Relaxed structures from a DFT study of Ag on Mg's site in MgO (Fm-3m)

They can include metastable forms, forms that only their symmetry keeps from distorting, and reference structures, such as a clean host or a free molecule. Many lattices were held, and may come from another functional.

A supercell with the defect (1 Ag, 31 Mg and 32 O atoms, charge -1), relaxed in r2SCAN:
64
Lattice="0 8.3859 0 -8.3859 0 0 0 0 8.3859" pbc="T T T"
O -6.106 -0.001 0
O -2.277 -0.001 0
Mg -6.295 2.089 0
O -4.192 2.124 0
Mg -2.089 2.089 0
O -8.385 2.278 0
Mg -8.385 4.192 0
O -6.26 4.192 0
Mg -4.192 4.192 0
O -2.124 4.192 0
O -8.385 6.106 0
Mg -6.295 6.295 0
O -4.192 6.26 0
Mg -2.089 6.295 0
Ag -8.385 8.385 0
Mg -4.192 8.385 0
Mg -8.385 2.089 2.09
O -6.29 2.094 2.095
Mg -4.192 2.09 2.091
O -2.094 2.094 2.095
Mg -6.294 4.192 2.091
O -4.192 4.192 2.106
Mg -2.09 4.192 2.091
O 0.001 4.192 2.125
Mg -8.385 6.295 2.09
O -6.29 6.29 2.095
Mg -4.192 6.294 2.091
O -2.094 6.29 2.095
Mg -6.295 8.385 2.09
O -4.192 8.385 2.125
Mg -2.089 8.385 2.09
O 0.001 8.385 2.279
O -2.124 -0.001 4.193
O -8.385 2.124 4.193
Mg -6.294 2.09 4.193
O -4.192 2.105 4.193
Mg -2.09 2.09 4.193
Mg -8.385 4.192 4.193
O -6.279 4.192 4.193
Mg -4.192 4.192 4.193
O -2.105 4.192 4.193
O -8.385 6.26 4.193
Mg -6.294 6.294 4.193
O -4.192 6.279 4.193
Mg -2.09 6.294 4.193
Mg -8.385 8.385 4.193
O -6.26 8.385 4.193
Mg -4.192 8.385 4.193
O 0.001 -0.001 6.107
Mg -6.295 -0.001 6.296
Mg -2.089 -0.001 6.296
Mg -8.385 2.089 6.296
O -6.29 2.094 6.291
Mg -4.192 2.09 6.295
O -2.094 2.094 6.291
Mg -6.294 4.192 6.295
O -4.192 4.192 6.28
Mg -2.09 4.192 6.295
O 0.001 4.192 6.261
Mg -8.385 6.295 6.296
O -6.29 6.29 6.291
Mg -4.192 6.294 6.295
O -2.094 6.29 6.291
O -4.192 8.385 6.261

A supercell with the defect (1 Ag, 107 Mg and 108 O atoms, charge -1), relaxed in r2SCAN:
216
Lattice="0 12.5789 0 -12.5789 0 0 0 0 12.5789" pbc="T T T"
O -10.278 0 0
Mg -8.332 0 0
O -6.289 0 0
Mg -4.246 0 0
O -2.3 0 0
Ag 0 0 0
Mg -10.492 2.086 0
O -8.362 2.118 0
Mg -6.289 2.112 0
O -4.216 2.118 0
Mg -2.086 2.086 0
O 0 2.3 0
O -10.461 4.216 0
Mg -8.384 4.194 0
O -6.289 4.204 0
Mg -4.194 4.194 0
O -2.118 4.216 0
Mg 0 4.246 0
Mg -10.466 6.289 0
O -8.375 6.289 0
Mg -6.289 6.289 0
O -4.204 6.289 0
Mg -2.112 6.289 0
O 0 6.289 0
Mg 0 8.332 0
O -10.461 8.362 0
Mg -8.384 8.384 0
O -6.289 8.375 0
Mg -4.194 8.384 0
O -2.118 8.362 0
O 0 10.278 0
Mg -10.492 10.492 0
O -8.362 10.461 0
Mg -6.289 10.466 0
O -4.216 10.461 0
Mg -2.086 10.492 0
Mg -10.492 0 2.086
O -8.362 0 2.118
Mg -6.289 0 2.112
O -4.216 0 2.118
Mg -2.086 0 2.086
O -10.481 2.097 2.098
Mg -8.386 2.093 2.093
O -6.289 2.101 2.101
Mg -4.192 2.093 2.093
O -2.097 2.097 2.097
Mg 0 2.086 2.086
Mg -10.486 4.192 2.093
O -8.383 4.195 2.101
Mg -6.289 4.193 2.098
O -4.195 4.195 2.101
Mg -2.093 4.192 2.093
O 0 4.216 2.118
O -10.477 6.289 2.101
Mg -8.385 6.289 2.098
O -6.289 6.289 2.101
Mg -4.193 6.289 2.098
O -2.101 6.289 2.101
Mg 0 6.289 2.112
Mg -10.486 8.386 2.093
O -8.383 8.383 2.101
Mg -6.289 8.385 2.098
O -4.195 8.383 2.101
Mg -2.093 8.386 2.093
O 0 8.362 2.118
O -10.481 10.481 2.098
Mg -8.386 10.486 2.093
O -6.289 10.477 2.101
Mg -4.192 10.486 2.093
O -2.097 10.481 2.097
Mg 0 10.492 2.087
O 0 0 2.3
O -10.46 0 4.216
Mg -8.384 0 4.195
O -6.289 0 4.204
Mg -4.194 0 4.195
O -2.118 0 4.216
Mg 0 0 4.246
Mg -10.486 2.093 4.193
O -8.383 2.101 4.196
Mg -6.289 2.098 4.194
O -4.195 2.101 4.196
Mg -2.093 2.093 4.193
O 0 2.118 4.216
O -10.477 4.195 4.196
Mg -8.387 4.192 4.192
O -6.289 4.195 4.196
Mg -4.192 4.192 4.192
O -2.101 4.195 4.196
Mg 0 4.194 4.195
Mg -10.48 6.289 4.194
O -8.383 6.289 4.196
Mg -6.289 6.289 4.194
O -4.195 6.289 4.196
Mg -2.098 6.289 4.194
O 0 6.289 4.204
O -10.477 8.383 4.196
Mg -8.387 8.387 4.192
O -6.289 8.383 4.195
Mg -4.192 8.387 4.192
O -2.101 8.383 4.196
Mg 0 8.384 4.195
Mg -10.486 10.486 4.193
O -8.383 10.477 4.196
Mg -6.289 10.481 4.194
O -4.195 10.477 4.196
Mg -2.093 10.486 4.193
O 0 10.46 4.217
Mg -10.466 0 6.289
O -8.375 0 6.289
Mg -6.289 0 6.289
O -4.204 0 6.289
Mg -2.112 0 6.289
O 0 0 6.29
O -10.477 2.101 6.289
Mg -8.385 2.098 6.289
O -6.289 2.101 6.289
Mg -4.193 2.098 6.289
O -2.101 2.101 6.289
Mg 0 2.112 6.29
Mg -10.48 4.193 6.289
O -8.383 4.195 6.289
Mg -6.289 4.193 6.289
O -4.195 4.195 6.289
Mg -2.098 4.193 6.289
O 0 4.204 6.289
O -10.477 6.289 6.289
Mg -8.385 6.289 6.289
O -6.289 6.289 6.289
Mg -4.194 6.289 6.289
O -2.101 6.289 6.289
Mg 0 6.289 6.289
Mg -10.48 8.385 6.289
O -8.383 8.383 6.289
Mg -6.289 8.385 6.289
O -4.195 8.383 6.289
Mg -2.098 8.385 6.289
O 0 8.375 6.289
O -10.477 10.477 6.289
Mg -8.385 10.481 6.289
O -6.289 10.477 6.289
Mg -4.193 10.48 6.289
O -2.101 10.477 6.289
Mg 0 10.466 6.289
Mg 0 0 8.332
O -10.46 0 8.363
Mg -8.384 0 8.384
O -6.289 0 8.375
Mg -4.194 0 8.384
O -2.118 0 8.363
Mg -10.485 2.093 8.386
O -8.383 2.101 8.383
Mg -6.289 2.098 8.385
O -4.195 2.101 8.383
Mg -2.093 2.093 8.386
O 0 2.118 8.362
O -10.477 4.195 8.383
Mg -8.387 4.192 8.387
O -6.289 4.195 8.383
Mg -4.192 4.192 8.387
O -2.101 4.195 8.383
Mg 0 4.194 8.384
Mg -10.48 6.289 8.385
O -8.383 6.289 8.383
Mg -6.289 6.289 8.385
O -4.195 6.289 8.383
Mg -2.098 6.289 8.385
O 0 6.289 8.375
O -10.477 8.383 8.383
Mg -8.387 8.387 8.387
O -6.289 8.383 8.383
Mg -4.192 8.387 8.387
O -2.101 8.383 8.383
Mg 0 8.384 8.384
Mg -10.486 10.486 8.386
O -8.383 10.477 8.383
Mg -6.289 10.48 8.385
O -4.195 10.477 8.383
Mg -2.093 10.486 8.386
O 0 10.461 8.363
O 0 0 10.278
Mg -10.492 0 10.493
O -8.362 0 10.461
Mg -6.289 0 10.467
O -4.216 0 10.461
Mg -2.086 0 10.492
O -10.481 2.097 10.481
Mg -8.386 2.093 10.486
O -6.289 2.101 10.478
Mg -4.193 2.093 10.486
O -2.097 2.097 10.481
Mg 0 2.086 10.492
Mg -10.486 4.193 10.486
O -8.383 4.195 10.477
Mg -6.289 4.193 10.481
O -4.195 4.195 10.477
Mg -2.093 4.193 10.486
O 0 4.216 10.461
O -10.477 6.289 10.478
Mg -8.385 6.289 10.481
O -6.289 6.289 10.478
Mg -4.193 6.289 10.481
O -2.101 6.289 10.478
Mg 0 6.289 10.467
Mg -10.486 8.386 10.486
O -8.383 8.383 10.477
Mg -6.289 8.385 10.481
O -4.195 8.383 10.477
Mg -2.093 8.386 10.486
O 0 8.362 10.461
O -10.481 10.481 10.482
Mg -8.386 10.486 10.486
O -6.289 10.477 10.478
Mg -4.192 10.486 10.486
O -2.097 10.481 10.482
Mg 0 10.492 10.493

A supercell with the defect (1 Ag, 31 Mg and 32 O atoms, charge -1), relaxed in HSE06 with r2SCAN's correction to the forces for the k-mesh:
64
Lattice="0 8.3936 0 -8.3936 0 0 0 0 8.3936" pbc="T T T"
O -6.114 -0.001 0
Mg -6.3 2.092 0
O -4.196 2.127 0
Mg -2.092 2.092 0
O -8.393 2.278 0
O -6.265 4.196 0
Mg -4.196 4.196 0
O -2.127 4.196 0
Mg 0.001 4.196 0
O -8.393 6.114 0
Mg -6.3 6.3 0
O -4.196 6.265 0
Mg -2.092 6.3 0
Ag -8.392 8.393 0
Mg -4.196 8.393 0
O -2.278 8.393 0
Mg -8.393 2.092 2.092
O -6.295 2.097 2.097
Mg -4.196 2.092 2.093
O -2.096 2.096 2.097
Mg -6.3 4.196 2.093
O -4.196 4.196 2.108
Mg -2.092 4.196 2.093
O 0.001 4.196 2.128
Mg -8.393 6.3 2.093
O -6.295 6.295 2.097
Mg -4.196 6.3 2.093
O -2.097 6.295 2.097
Mg -6.3 8.393 2.092
O -4.196 8.393 2.128
Mg -2.092 8.393 2.092
O -8.393 8.393 2.279
O -6.265 -0.001 4.197
O -8.393 2.127 4.197
Mg -6.3 2.092 4.197
O -4.196 2.107 4.197
Mg -2.092 2.092 4.197
O -6.284 4.196 4.197
Mg -4.196 4.196 4.197
O -2.107 4.196 4.197
Mg 0.001 4.196 4.197
Mg -6.3 6.3 4.197
O -4.196 6.284 4.197
Mg -2.092 6.299 4.197
O 0.001 6.265 4.197
Mg -4.196 8.393 4.197
O -2.127 8.393 4.197
Mg 0.001 8.393 4.197
O -8.393 -0.001 6.115
Mg -6.3 -0.001 6.301
Mg -8.393 2.092 6.301
O -6.295 2.097 6.296
Mg -4.196 2.092 6.3
O -2.096 2.097 6.296
O -8.393 4.196 6.266
Mg -6.3 4.196 6.3
O -4.196 4.196 6.285
Mg -2.092 4.196 6.3
Mg -8.393 6.3 6.301
O -6.295 6.295 6.296
Mg -4.196 6.3 6.3
O -2.097 6.295 6.296
O -4.196 8.393 6.266
Mg -2.092 8.393 6.301

A supercell with the defect (1 Ag, 31 Mg and 32 O atoms, charge -1), relaxed in PBEsol with r2SCAN's correction to the forces for the k-mesh:
64
Lattice="0 8.4158 0 -8.4158 0 0 0 0 8.4158" pbc="T T T"
O -6.133 0 0
Mg -6.319 2.095 0
O -4.207 2.131 0
Mg -2.095 2.095 0
O -8.414 2.281 0
O -6.283 4.207 0
Mg -4.207 4.207 0
O -2.13 4.207 0
Mg 0.001 4.207 0
O 0.001 6.133 0
Mg -6.319 6.319 0
O -4.207 6.283 0
Mg -2.095 6.319 0
Ag -8.415 8.415 0
Mg -4.207 8.415 0
O -2.281 8.415 0
Mg -8.415 2.095 2.095
O -6.312 2.102 2.103
Mg -4.207 2.097 2.098
O -2.102 2.102 2.103
Mg -6.317 4.207 2.098
O -4.207 4.207 2.113
Mg -2.097 4.207 2.098
O 0.001 4.207 2.131
O -6.312 6.312 2.103
Mg -4.207 6.317 2.098
O -2.102 6.312 2.103
Mg 0.001 6.319 2.096
Mg -6.319 8.415 2.096
O -4.207 8.415 2.131
Mg -2.095 8.415 2.096
O 0.001 8.415 2.282
O -8.415 2.131 4.208
Mg -6.317 2.097 4.208
O -4.207 2.112 4.208
Mg -2.097 2.097 4.208
O -6.302 4.207 4.208
Mg -4.207 4.207 4.208
O -2.112 4.207 4.208
Mg 0.001 4.207 4.208
Mg -6.317 6.317 4.208
O -4.207 6.302 4.208
Mg -2.097 6.317 4.208
O 0.001 6.283 4.208
O -6.283 8.415 4.208
Mg -4.207 8.415 4.208
O -2.13 8.415 4.208
Mg 0.001 8.415 4.208
O -8.415 -0.001 6.134
Mg -6.319 -0.001 6.32
Mg -8.415 2.095 6.32
O -6.312 2.102 6.313
Mg -4.207 2.097 6.317
O -2.102 2.102 6.313
O -8.415 4.207 6.284
Mg -6.317 4.207 6.317
O -4.207 4.207 6.302
Mg -2.097 4.207 6.317
Mg -8.415 6.319 6.32
O -6.312 6.312 6.313
Mg -4.207 6.317 6.318
O -2.102 6.312 6.313
O -4.207 8.415 6.284
Mg -2.095 8.415 6.32
